Computed properties of PdPt3O3Te (Pm)

This crystal was modelled from PdPt3S3Te (Pm; itself made from PtS by substitution) by replacing S by O.

Method
PBEsol: plane-wave DFT, gave the structure
MACE-MPA-0: machine-learned potential, relaxed for itself
r2SCAN: meta-GGA DFT, relaxed for itself

Computing times, on virtual CPUs of a shared Intel Xeon (Granite Rapids) server
Method | k-points | One run
PBEsol | 7×12×6 | 3 min on 2 CPUs
r2SCAN | 7×12×6 | 2.5 min on 2 CPUs
MACE-MPA-0 | n/a | under 1 s on 1 CPU
One run is the wall time to compute the 8-atom cell from scratch, at fixed geometry with those k-points, plus any analysis of its bands, orbitals and charges, which differs between methods.

The density of states is a broadened average over interpolated bands, and can be 20% or more from the value at the Fermi level itself. The orbitals' densities at the program's own Fermi level add up to more than the PBEsol density of states. Two such values in three are over 10% too low, and some by half.

Properties
Property | PBEsol | MACE-MPA-0 | r2SCAN
Formation energy (eV/atom) | −0.102 | −0.286 | −0.205
Volume per atom (Å³) | 15.47 | 15.57 | 15.84
Bulk modulus (GPa) | 134 | 71 | n/a
Density of states at E_F (states/eV per atom) | 0.30 | n/a | 0.17
Shear modulus (GPa) | 15 | 17 | n/a
Highest phonon at Γ (cm⁻¹) | 587 | 483 | n/a

It has no band gap in PBEsol.

Stability
At 0 K, PBEsol finds no imaginary vibration at the zone centre.

Structure
data_PdPt3O3Te
_symmetry_space_group_name_H-M 'Pm'
_symmetry_Int_Tables_number 6
_cell_length_a 5.846
_cell_length_b 3.265
_cell_length_c 6.486
_cell_angle_alpha 90
_cell_angle_beta 91.81
_cell_angle_gamma 90
loop_
_atom_site_label
_atom_site_fract_x
_atom_site_fract_y
_atom_site_fract_z
O1 0.3113 0 0.9974
O2 0.7634 0 0.9955
O3 0.2027 0 0.5203
Pd1 0.0227 0 0.2275
Te1 0.7308 0 0.4874
Pt1 0.5322 0.5 0.9908
Pt2 0.01 0 0.7758
Pt3 0.4269 0.5 0.5052